Relaxed structures: SiO2

The amount of Bi in SiO2 was varied, by putting it in place of one Si atom (site 2 of 2) in cells of 30 and 15 atoms. In each cell the atoms and the lattice relaxed.

SiO2 (I-4m2), relaxed in PBEsol (GPAW):
{"group": "I-4m2", "cell": {"a": 7.248, "c": 12.219}, "sites": [["O", "4e", 0, 0, 0.2675], ["O", "8h", 0.1847, 0.3153, 0.25], ["O", "8i", 0, 0.1833, 0.0784], ["Si", "2a", 0, 0, 0], ["Si", "8i", 0, 0.2056, 0.212]]}

SiO2 (I-4m2), relaxed in AM05 (SIESTA):
{"group": "I-4m2", "cell": {"a": 7.232, "c": 12.245}, "sites": [["O", "4e", 0, 0, 0.2673], ["O", "8h", 0.186, 0.314, 0.25], ["O", "8i", 0, 0.1847, 0.0777], ["Si", "2a", 0, 0, 0], ["Si", "8i", 0, 0.2057, 0.2113]]}

Bi substituting for Si (site 2 of 2) in SiO2 (I-4m2), 10% Bi, spin-polarized, relaxed in PBEsol (GPAW):
30
Lattice="-3.6794 3.4001 6.2727 3.2936 -3.5868 6.1536 7.5075 7.5224 -0.3339" pbc="T T T"
O 0.358 0.939 0.909
Si 0.05 1.389 2.456
Si 7.138 5.979 2.575
O 3.527 3.736 2.707
O 5.643 5.37 2.861
O 7.237 7.557 2.998
O 1.373 2.147 3.057
Si 5.053 3.91 3.301
Si 2.087 3.552 3.469
O 8.208 5.142 3.468
O 4.975 3.821 4.941
O 2.336 3.565 5.086
O -2.209 2.551 5.516
Si 3.706 3.731 5.97
Si 3.975 10.409 6.094
O 3.592 5.07 6.906
O 3.884 2.43 6.956
O 3.762 9.248 7.232
Si 3.452 2.32 8.537
Si 3.626 5.272 8.537
O 2.042 -1.215 8.599
O 1.878 1.881 8.671
O 4.989 6.039 8.961
O 2.308 6.108 9.001
O 3.651 3.79 9.24
O -0.545 0.276 9.273
O 4.37 1.202 9.291
Si 5.617 7.327 9.737
Bi 1.391 0.214 9.909
O 5.938 6.928 11.294

Bi substituting for Si (site 2 of 2) in SiO2 (I-4m2), 10% Bi, spin-polarized, relaxed in AM05 (SIESTA):
30
Lattice="-3.6666 3.4026 6.2669 3.2708 -3.5626 6.1266 7.488 7.5167 -0.3236" pbc="T T T"
O 0.512 0.905 0.895
Si 0.065 1.377 2.404
Si 7.09 5.975 2.532
O 3.488 3.725 2.736
O 5.934 2.688 2.804
O 5.586 5.369 2.796
O 7.151 7.557 2.955
O 1.344 2.122 3.121
O 1.041 4.774 3.215
Si 5.014 3.93 3.324
Si 2.062 3.531 3.522
O 8.134 5.162 3.485
O 4.956 3.918 4.969
O 2.32 3.532 5.139
O -2.152 2.478 5.464
Si 3.696 3.762 6.003
Si 4.038 10.39 6.069
O 3.526 5.097 6.94
O 3.949 2.463 6.979
O 3.768 9.22 7.194
O 2.047 -1.188 8.374
Si 3.444 2.348 8.541
O 1.853 1.947 8.6
Si 3.595 5.283 8.573
O 4.965 6.053 8.978
O -0.61 0.346 9.161
O 3.651 3.801 9.278
Si 5.585 7.371 9.717
Bi 1.372 0.204 9.792
O 5.96 7.016 11.273

Bi substituting for Si (site 2 of 2) in SiO2 (I-4m2), 20% Bi, spin-polarized, relaxed in PBEsol (GPAW):
15
Lattice="0 -7.6236 0 -7.3254 0 0.5579 -3.2054 -3.8118 -6.1137" pbc="T T T"
Si -10.241 -3.812 -5.451
O -2.989 -10.104 -5.045
O -2.989 -5.144 -5.045
Si -3.416 -5.294 -3.467
Si -3.416 -2.329 -3.467
O -4.954 -9.38 -3.369
O -4.954 -5.867 -3.369
O -7.514 -7.624 -2.899
O -3.327 -3.812 -2.764
O -2.407 -8.944 -2.682
O -2.407 -6.303 -2.682
Si -1.478 -7.624 -2.45
Bi -5.527 -7.624 -2.344
O -1.009 -7.624 -0.889
O -5.642 -7.624 -0.196

Bi substituting for Si (site 2 of 2) in SiO2 (I-4m2), 20% Bi, spin-polarized, relaxed in AM05 (SIESTA):
15
Lattice="0 -7.6247 0 -7.203 0 0.58 -3.1261 -3.8123 -6.0176" pbc="T T T"
Si -9.906 -3.812 -5.314
O -2.758 -10.098 -4.93
O -2.758 -5.151 -4.93
O -4.911 -9.391 -3.481
O -4.911 -5.859 -3.481
Si -3.364 -5.291 -3.406
Si -3.364 -2.333 -3.406
O -7.515 -7.625 -2.896
O -3.341 -3.812 -2.685
O -2.456 -8.951 -2.487
O -2.456 -6.299 -2.487
Bi -5.462 -7.625 -2.383
Si -1.499 -7.625 -2.348
O -0.92 -7.625 -0.823
O -5.402 -7.625 -0.185
